Computed properties of SrBi2Se6 (P-31m)

This crystal was derived from SrBi2O6 (P-31m) by replacing O by Se.

VASP relaxed the cell in r2SCAN, with PBE PAW potentials (Se, Sr_sv, Bi_d), a 520 eV cutoff, Gaussian smearing of 0.1 eV. A copy was also relaxed with PBEsol (VASP) and the machine-learned potential SevenNet-0.

Computing times, on virtual CPUs of a shared Intel Xeon server
Method | k-points | One run
r2SCAN (VASP) | 5×5×5 | not given
r2SCAN (GPAW) | 5×5×5 | 15 min on 8 CPUs
PBEsol (VASP) | 5×5×5 | not given
rSCAN (GPAW) | 5×5×5 | 14 min on 8 CPUs
mTASK (VASP) | 5×5×5 | not given
HSE06 (VASP) | 3×3×3 | not given
MN12-SX (VASP) | 3×3×3 | not given
SevenNet-0 | n/a | under 1 s on 1 CPU
One run is the wall time to compute the 9-atom cell from scratch, at fixed geometry with those k-points, plus any analysis of its bands, orbitals and charges, which differs between methods.

A machine-learned potential finds that this structure, once disturbed, distorts and gains at least 134 meV per atom. The density of states is a broadened average over interpolated bands, and can be 20% or more from the value at the Fermi level itself.

The crystal is trigonal, P-31m (No. 162), with a = 7.486 Å, c = 5.892 Å. Its sites are Se 6k (0, 0.4035, 0.182); Sr 1a (0, 0, 0); Bi 2d (1/3, 2/3, 1/2).

Property | r2SCAN | PBEsol | SevenNet-0
Formation energy (eV/atom) | −0.480 | −0.417 | −0.501
Volume per atom (Å³) | 31.77 | 30.80 | 32.74
Density of states at E_F (states/eV per atom) | 0.48 | 0.51 | n/a

It has no band gap in r2SCAN, and the states at the Fermi level are mainly Se p.

At 0 K, SevenNet-0 finds it unstable, with imaginary vibration at the zone centre (down to 95i cm⁻¹).